Relaxed structures: CuAlO2

In CuAlO2, every Cu atom was replaced by Li, Ag or Au. Each began in the structure of CuAlO2, and the atoms and the lattice relaxed within its symmetry.

CuAlO2 (R-3m), relaxed in PBE (VASP):
{"group": "R-3m", "cell": {"a": 2.882, "c": 17.119}, "sites": [["Al", "3b", 0, 0, 0.5], ["Cu", "3a", 0, 0, 0], ["O", "6c", 0, 0, 0.1101]]}

CuAlO2 (R-3m), relaxed in PBEsol+U+D3 (SIESTA):
{"group": "R-3m", "cell": {"a": 2.834, "c": 17.004}, "sites": [["Al", "3b", 0, 0, 0.5], ["Cu", "3a", 0, 0, 0], ["O", "6c", 0, 0, 0.1094]]}

LiAlO2 (R-3m), unstable to distortion according to a learned potential, relaxed in PBE (VASP):
{"group": "R-3m", "cell": {"a": 2.896, "c": 16.515}, "sites": [["Al", "3b", 0, 0, 0.5], ["Li", "3a", 0, 0, 0], ["O", "6c", 0, 0, 0.1068]]}

LiAlO2 (R-3m), unstable to distortion according to a learned potential, relaxed in PBEsol+U+D3 (SIESTA):
{"group": "R-3m", "cell": {"a": 2.857, "c": 16.515}, "sites": [["Al", "3b", 0, 0, 0.5], ["Li", "3a", 0, 0, 0], ["O", "6c", 0, 0, 0.1065]]}

AgAlO2 (R-3m), relaxed in PBE (VASP):
{"group": "R-3m", "cell": {"a": 2.917, "c": 18.518}, "sites": [["Ag", "3a", 0, 0, 0], ["Al", "3b", 0, 0, 0.5], ["O", "6c", 0, 0, 0.1148]]}

AgAlO2 (R-3m), relaxed in PBEsol+U+D3 (SIESTA):
{"group": "R-3m", "cell": {"a": 2.868, "c": 18.332}, "sites": [["Ag", "3a", 0, 0, 0], ["Al", "3b", 0, 0, 0.5], ["O", "6c", 0, 0, 0.114]]}

AuAlO2 (R-3m), relaxed in PBE (VASP):
{"group": "R-3m", "cell": {"a": 2.932, "c": 18.485}, "sites": [["Al", "3b", 0, 0, 0.5], ["Au", "3a", 0, 0, 0], ["O", "6c", 0, 0, 0.1153]]}

AuAlO2 (R-3m), relaxed in PBEsol+U+D3 (SIESTA):
{"group": "R-3m", "cell": {"a": 2.884, "c": 18.308}, "sites": [["Al", "3b", 0, 0, 0.5], ["Au", "3a", 0, 0, 0], ["O", "6c", 0, 0, 0.1146]]}
